Relaxed structures: NbSn2SSe5

Biaxial strain was applied to a sheet of NbSn2SSe5 in its plane. Positive strain is tensile. Only the atoms relaxed in the strained cells.

A sheet of NbSn2SSe5, -2% biaxial strain in its plane, relaxed in PBE (VASP):
9
Lattice="10.084 0.0295 0 -0.6718 3.5897 0 0 0 16.2498" pbc="T T F"
S 5.016 2.797 6.395
Se 1.872 0.35 6.554
Se 8.857 1.658 6.694
Sn 6.465 1.21 7.827
Sn 2.948 2.409 7.951
Nb 10.083 0.029 8.452
Se 4.388 0.821 9.578
Se 7.271 3.218 9.625
Se 0.833 2.014 9.841

A sheet of NbSn2SSe5, -1% biaxial strain in its plane, relaxed in PBE (VASP):
9
Lattice="10.1869 0.0298 0 -0.6787 3.6263 0 0 0 16.2498" pbc="T T F"
S 5.068 2.825 6.404
Se 1.888 0.353 6.574
Se 8.955 1.676 6.71
Sn 6.53 1.222 7.82
Sn 2.98 2.434 7.95
Nb 9.501 3.655 8.463
Se 4.435 0.83 9.563
Se 7.351 3.252 9.609
Se 0.834 2.033 9.822

A sheet of NbSn2SSe5, +1% biaxial strain in its plane, relaxed in PBE (VASP):
9
Lattice="10.3927 0.0304 0 -0.6924 3.6996 0 0 0 16.2498" pbc="T T F"
S 5.171 2.882 6.431
Se 1.921 0.359 6.61
Se 9.144 1.711 6.737
Sn 6.662 1.247 7.812
Sn 3.043 2.484 7.953
Nb 9.686 3.727 8.473
Se 4.527 0.847 9.537
Se 7.52 3.322 9.578
Se 0.828 2.07 9.784

A sheet of NbSn2SSe5, +2% biaxial strain in its plane, relaxed in PBE (VASP):
9
Lattice="10.4956 0.0307 0 -0.6992 3.7362 0 0 0 16.2498" pbc="T T F"
S 5.223 2.911 6.445
Se 1.94 0.363 6.626
Se 9.239 1.729 6.748
Sn 6.729 1.259 7.808
Sn 3.074 2.509 7.955
Nb 9.778 3.764 8.477
Se 4.57 0.855 9.525
Se 7.606 3.357 9.565
Se 0.823 2.087 9.768
